Relaxed structures: Ge3Si

In Ge3Si, one Si atom in 16 was replaced by Mn or As. All runs used one cell of 64 atoms, in which the atoms and the lattice relaxed.

Ge3Si (R-3), relaxed in r2SCAN+rVV10:
{"group": "R-3", "cell": {"a": 9.677, "c": 5.954}, "sites": [["Ge", "18f", 0.0312, 0.7685, 0.7623], ["Si", "6c", 0, 0, 0.3057]]}

Ge3Si (R-3), relaxed in HSE12:
{"group": "R-3", "cell": {"a": 9.682, "c": 5.953}, "sites": [["Ge", "18f", 0.0318, 0.7688, 0.7616], ["Si", "6c", 0, 0, 0.3064]]}

Ge3Si (R-3), relaxed in HSE06:
{"group": "R-3", "cell": {"a": 9.699, "c": 5.967}, "sites": [["Ge", "18f", 0.0315, 0.7687, 0.7615], ["Si", "6c", 0, 0, 0.3064]]}

Mn substituting for Si in Ge3Si (R-3), 1 in 16, spin-polarized, relaxed in r2SCAN:
{"group": "R3", "cell": {"a": 19.474, "c": 11.864}, "sites": [["Ge", "9b", 0.0142, 0.6308, 0.8814], ["Ge", "9b", 0.0153, 0.1283, 0.3745], ["Ge", "9b", 0.0156, 0.6303, 0.3816], ["Ge", "9b", 0.0184, 0.1339, 0.8853], ["Ge", "9b", 0.0354, 0.2168, 0.7137], ["Ge", "9b", 0.0356, 0.2192, 0.2149], ["Ge", "9b", 0.0486, 0.8451, 0.9553], ["Ge", "9b", 0.0507, 0.3484, 0.9527], ["Ge", "9b", 0.051, 0.8511, 0.4526], ["Ge", "9b", 0.0517, 0.35, 0.452], ["Ge", "9b", 0.1302, 0.1148, 0.6219], ["Ge", "9b", 0.1321, 0.12, 0.1263], ["Ge", "9b", 0.1484, 0.7024, 0.9544], ["Ge", "9b", 0.1506, 0.7028, 0.4523], ["Ge", "9b", 0.1843, 0.4672, 0.2115], ["Ge", "9b", 0.1853, 0.4662, 0.7187], ["Mn", "3a", 0, 0, 0.1062], ["Si", "3a", 0, 0, 0.3115], ["Si", "3a", 0, 0, 0.6667], ["Si", "3a", 0, 0, 0.8656], ["Si", "9b", 0.0007, 0.5004, 0.6521], ["Si", "9b", 0.001, 0.5002, 0.1532], ["Si", "9b", 0.1659, 0.3334, 0.6818], ["Si", "9b", 0.1671, 0.3346, 0.1804]]}

Mn substituting for Si in Ge3Si (R-3), 1 in 16, spin-polarized, relaxed in PBEsol:
{"group": "R3", "cell": {"a": 19.344, "c": 11.805}, "sites": [["Ge", "9b", 0.0132, 0.6292, 0.3813], ["Ge", "9b", 0.0132, 0.1255, 0.3716], ["Ge", "9b", 0.0143, 0.6301, 0.8819], ["Ge", "9b", 0.0186, 0.1344, 0.8851], ["Ge", "9b", 0.0365, 0.2199, 0.2157], ["Ge", "9b", 0.0366, 0.2163, 0.7121], ["Ge", "9b", 0.0468, 0.8428, 0.9567], ["Ge", "9b", 0.0499, 0.3464, 0.9533], ["Ge", "9b", 0.0509, 0.8522, 0.4545], ["Ge", "9b", 0.0517, 0.3496, 0.4517], ["Ge", "9b", 0.127, 0.1181, 0.1287], ["Ge", "9b", 0.1291, 0.1143, 0.6242], ["Ge", "9b", 0.1506, 0.7038, 0.4522], ["Ge", "9b", 0.151, 0.7027, 0.956], ["Ge", "9b", 0.1837, 0.4677, 0.2093], ["Ge", "9b", 0.1854, 0.4675, 0.7199], ["Mn", "3a", 0, 0, 0.0933], ["Si", "3a", 0, 0, 0.2949], ["Si", "3a", 0, 0, 0.6736], ["Si", "3a", 0, 0, 0.8743], ["Si", "9b", 0.0007, 0.5007, 0.6502], ["Si", "9b", 0.0018, 0.5005, 0.1527], ["Si", "9b", 0.1664, 0.3345, 0.6834], ["Si", "9b", 0.1673, 0.3354, 0.1808]]}

Mn substituting for Si in Ge3Si (R-3), 1 in 16, spin-polarized, relaxed in r2SCAN+rVV10:
{"group": "R3", "cell": {"a": 19.402, "c": 11.821}, "sites": [["Ge", "9b", 0.014, 0.6307, 0.8815], ["Ge", "9b", 0.0151, 0.1281, 0.3745], ["Ge", "9b", 0.0154, 0.6302, 0.3817], ["Ge", "9b", 0.0181, 0.1338, 0.8851], ["Ge", "9b", 0.0355, 0.2167, 0.7135], ["Ge", "9b", 0.0358, 0.2191, 0.215], ["Ge", "9b", 0.0485, 0.845, 0.9552], ["Ge", "9b", 0.0506, 0.3482, 0.9527], ["Ge", "9b", 0.0509, 0.8509, 0.453], ["Ge", "9b", 0.0516, 0.3498, 0.452], ["Ge", "9b", 0.1301, 0.1148, 0.6219], ["Ge", "9b", 0.1318, 0.1202, 0.1265], ["Ge", "9b", 0.1486, 0.7024, 0.9546], ["Ge", "9b", 0.1508, 0.7029, 0.4523], ["Ge", "9b", 0.1841, 0.4671, 0.2112], ["Ge", "9b", 0.1853, 0.4664, 0.7189], ["Mn", "3a", 0, 0, 0.1047], ["Si", "3a", 0, 0, 0.3105], ["Si", "3a", 0, 0, 0.6665], ["Si", "3a", 0, 0, 0.8659], ["Si", "9b", 0.0007, 0.5005, 0.6516], ["Si", "9b", 0.001, 0.5002, 0.1531], ["Si", "9b", 0.1659, 0.3335, 0.6824], ["Si", "9b", 0.1672, 0.3346, 0.1807]]}

As substituting for Si in Ge3Si (R-3), 1 in 16, relaxed in r2SCAN:
{"group": "R3", "cell": {"a": 19.458, "c": 11.97}, "sites": [["As", "3a", 0, 0, 0.1466], ["Ge", "9b", 0.0155, 0.6316, 0.8811], ["Ge", "9b", 0.0157, 0.1314, 0.3802], ["Ge", "9b", 0.0158, 0.6309, 0.3812], ["Ge", "9b", 0.0159, 0.1311, 0.8809], ["Ge", "9b", 0.0352, 0.2175, 0.7143], ["Ge", "9b", 0.0356, 0.2176, 0.2141], ["Ge", "9b", 0.051, 0.3497, 0.952], ["Ge", "9b", 0.0512, 0.3496, 0.452], ["Ge", "9b", 0.0518, 0.8488, 0.9506], ["Ge", "9b", 0.0519, 0.8498, 0.4535], ["Ge", "9b", 0.1311, 0.1155, 0.619], ["Ge", "9b", 0.1374, 0.1208, 0.1195], ["Ge", "9b", 0.1494, 0.7023, 0.9565], ["Ge", "9b", 0.1509, 0.7022, 0.4517], ["Ge", "9b", 0.182, 0.4647, 0.714], ["Ge", "9b", 0.183, 0.4649, 0.2141], ["Si", "3a", 0, 0, 0.3447], ["Si", "3a", 0, 0, 0.652], ["Si", "3a", 0, 0, 0.8454], ["Si", "9b", 0.0002, 0.5002, 0.8472], ["Si", "9b", 0.0003, 0.4994, 0.6539], ["Si", "9b", 0.1664, 0.3334, 0.6806], ["Si", "9b", 0.1665, 0.3336, 0.4872]]}

As substituting for Si in Ge3Si (R-3), 1 in 16, relaxed in PBEsol:
{"group": "R3", "cell": {"a": 19.341, "c": 11.949}, "sites": [["As", "3a", 0, 0, 0.1432], ["Ge", "9b", 0.0141, 0.1303, 0.3798], ["Ge", "9b", 0.0143, 0.6302, 0.3807], ["Ge", "9b", 0.0143, 0.1302, 0.8807], ["Ge", "9b", 0.0145, 0.631, 0.8808], ["Ge", "9b", 0.0358, 0.2165, 0.7138], ["Ge", "9b", 0.0366, 0.2167, 0.2136], ["Ge", "9b", 0.0504, 0.3487, 0.9519], ["Ge", "9b", 0.0507, 0.3484, 0.452], ["Ge", "9b", 0.0513, 0.8476, 0.9504], ["Ge", "9b", 0.0518, 0.849, 0.4541], ["Ge", "9b", 0.1305, 0.1163, 0.6196], ["Ge", "9b", 0.1365, 0.1219, 0.1204], ["Ge", "9b", 0.1509, 0.703, 0.9577], ["Ge", "9b", 0.1521, 0.703, 0.4519], ["Ge", "9b", 0.1812, 0.4644, 0.7142], ["Ge", "9b", 0.182, 0.4643, 0.2137], ["Si", "3a", 0, 0, 0.3431], ["Si", "3a", 0, 0, 0.6513], ["Si", "3a", 0, 0, 0.8459], ["Si", "9b", 0.0002, 0.5004, 0.8479], ["Si", "9b", 0.0003, 0.4992, 0.6531], ["Si", "9b", 0.1662, 0.3334, 0.6821], ["Si", "9b", 0.1664, 0.3336, 0.4873]]}

As substituting for Si in Ge3Si (R-3), 1 in 16, relaxed in r2SCAN+rVV10:
{"group": "R3", "cell": {"a": 19.386, "c": 11.922}, "sites": [["As", "3a", 0, 0, 0.1458], ["Ge", "9b", 0.0153, 0.6315, 0.8811], ["Ge", "9b", 0.0154, 0.1312, 0.3803], ["Ge", "9b", 0.0156, 0.6309, 0.3812], ["Ge", "9b", 0.0157, 0.1309, 0.8809], ["Ge", "9b", 0.0353, 0.2173, 0.7142], ["Ge", "9b", 0.0357, 0.2173, 0.214], ["Ge", "9b", 0.0509, 0.3496, 0.9519], ["Ge", "9b", 0.0511, 0.3494, 0.4519], ["Ge", "9b", 0.0516, 0.8485, 0.9507], ["Ge", "9b", 0.0518, 0.8496, 0.4535], ["Ge", "9b", 0.1311, 0.1157, 0.619], ["Ge", "9b", 0.1372, 0.121, 0.1197], ["Ge", "9b", 0.1497, 0.7024, 0.9566], ["Ge", "9b", 0.1513, 0.7023, 0.4518], ["Ge", "9b", 0.182, 0.4648, 0.7141], ["Ge", "9b", 0.1828, 0.4648, 0.2141], ["Si", "3a", 0, 0, 0.3448], ["Si", "3a", 0, 0, 0.6514], ["Si", "3a", 0, 0, 0.8456], ["Si", "9b", 0.0002, 0.5003, 0.8476], ["Si", "9b", 0.0003, 0.4993, 0.6535], ["Si", "9b", 0.1663, 0.3334, 0.6812], ["Si", "9b", 0.1665, 0.3336, 0.4869]]}

As substituting for Si in Ge3Si (R-3), 1 in 16, relaxed in HSE12:
{"group": "R3", "cell": {"a": 19.397, "c": 11.913}, "sites": [["As", "3a", 0, 0, 0.1459], ["Ge", "9b", 0.0156, 0.1314, 0.3799], ["Ge", "9b", 0.0156, 0.6317, 0.8807], ["Ge", "9b", 0.0158, 0.6309, 0.3809], ["Ge", "9b", 0.0159, 0.1311, 0.8805], ["Ge", "9b", 0.0352, 0.2174, 0.7138], ["Ge", "9b", 0.0356, 0.2174, 0.2135], ["Ge", "9b", 0.0511, 0.3499, 0.9521], ["Ge", "9b", 0.0512, 0.3497, 0.4522], ["Ge", "9b", 0.0519, 0.8488, 0.951], ["Ge", "9b", 0.052, 0.8499, 0.454], ["Ge", "9b", 0.1312, 0.1156, 0.6195], ["Ge", "9b", 0.137, 0.1208, 0.1201], ["Ge", "9b", 0.1495, 0.7022, 0.9571], ["Ge", "9b", 0.151, 0.7022, 0.4522], ["Ge", "9b", 0.1824, 0.465, 0.7138], ["Ge", "9b", 0.1832, 0.4649, 0.2138], ["Si", "3a", 0, 0, 0.3445], ["Si", "3a", 0, 0, 0.6519], ["Si", "3a", 0, 0, 0.8456], ["Si", "9b", 0.0002, 0.5004, 0.8473], ["Si", "9b", 0.0002, 0.4993, 0.6536], ["Si", "9b", 0.1663, 0.3334, 0.681], ["Si", "9b", 0.1664, 0.3336, 0.4871]]}

As substituting for Si in Ge3Si (R-3), 1 in 16, relaxed in HSE06:
{"group": "R3", "cell": {"a": 19.431, "c": 11.947}, "sites": [["As", "3a", 0, 0, 0.146], ["Ge", "9b", 0.0155, 0.1312, 0.3798], ["Ge", "9b", 0.0155, 0.6316, 0.8807], ["Ge", "9b", 0.0156, 0.6308, 0.3808], ["Ge", "9b", 0.0157, 0.131, 0.8805], ["Ge", "9b", 0.0353, 0.2174, 0.7137], ["Ge", "9b", 0.0357, 0.2175, 0.2136], ["Ge", "9b", 0.051, 0.3497, 0.9522], ["Ge", "9b", 0.0512, 0.3495, 0.4523], ["Ge", "9b", 0.0518, 0.8487, 0.951], ["Ge", "9b", 0.052, 0.8498, 0.4541], ["Ge", "9b", 0.131, 0.1156, 0.6195], ["Ge", "9b", 0.1371, 0.1208, 0.1201], ["Ge", "9b", 0.1496, 0.7023, 0.9572], ["Ge", "9b", 0.151, 0.7022, 0.4521], ["Ge", "9b", 0.182, 0.4648, 0.7137], ["Ge", "9b", 0.183, 0.4649, 0.2137], ["Si", "3a", 0, 0, 0.3444], ["Si", "3a", 0, 0, 0.652], ["Si", "3a", 0, 0, 0.8456], ["Si", "9b", 0.0002, 0.5003, 0.8473], ["Si", "9b", 0.0003, 0.4993, 0.6537], ["Si", "9b", 0.1664, 0.3334, 0.6809], ["Si", "9b", 0.1664, 0.3336, 0.4872]]}
